NbMoIr3Co3 (Pm)

This crystal was derived from TiMoIr3Co3 (Pm; itself made from TaMoCo6 by substitution) by replacing Ti by Nb.

How was it computed?
PBE: plane-wave DFT, gave the structure
MACE-MPA-0: machine-learned potential, relaxed for itself
r2SCAN: meta-GGA DFT, at the PBE geometry

Computing times, on virtual CPUs of a shared Intel Xeon (Granite Rapids) server
Method | k-points | One run
PBE | 8×8×8 | 1.8 min on 16 CPUs
r2SCAN | 8×8×8 | 2.5 min on 8 CPUs
MACE-MPA-0 | n/a | under 1 s on 1 CPU
One run is the wall time to compute the 8-atom cell from scratch, at fixed geometry with those k-points, plus any analysis of its bands, orbitals and charges, which differs between methods.

The density of states is a broadened average over interpolated bands, and can be 20% or more from the value at the Fermi level itself. Bulk NbMoIr3Co3 was computed with parallel spins. At its relaxed geometry under PBE, the lower of two antiparallel starts ends within 15 meV per magnetic atom, so the true order is left open.

Where are the atoms?
The crystal is monoclinic (Pm). Its primitive cell in POSCAR format:
NbMoIr3Co3
1.0
5.3994 0 -0.0083
0 4.2887 0
-2.7069 0 4.655
Nb Co Mo Ir
1 3 1 3
Direct
0.659 0.5 0.3302
0.3223 0 0.1553
0.1701 0.5 0.8382
0.6665 0.5 0.8341
0.3357 0 0.6774
0.8315 0 0.1548
0.8432 0 0.6794
0.1715 0.5 0.3305

What does the calculation predict?
Property | PBE | MACE-MPA-0 | r2SCAN
Formation energy (eV/atom) | −0.303 | −0.260 | n/a
Spin moment per atom (μB) | 0.11 | n/a | 0.37
Volume per atom (Å³) | 13.46 | 13.48 | n/a
Bulk modulus (GPa) | n/a | 283 | n/a
Density of states at E_F (states/eV per atom) | 0.72 | n/a | 0.54

It has no band gap in PBE, and the states at the Fermi level are mainly Co d and Ir d.

What is known of its stability?
At 0 K, MACE-MPA-0 finds no imaginary vibration in a supercell of 64 atoms.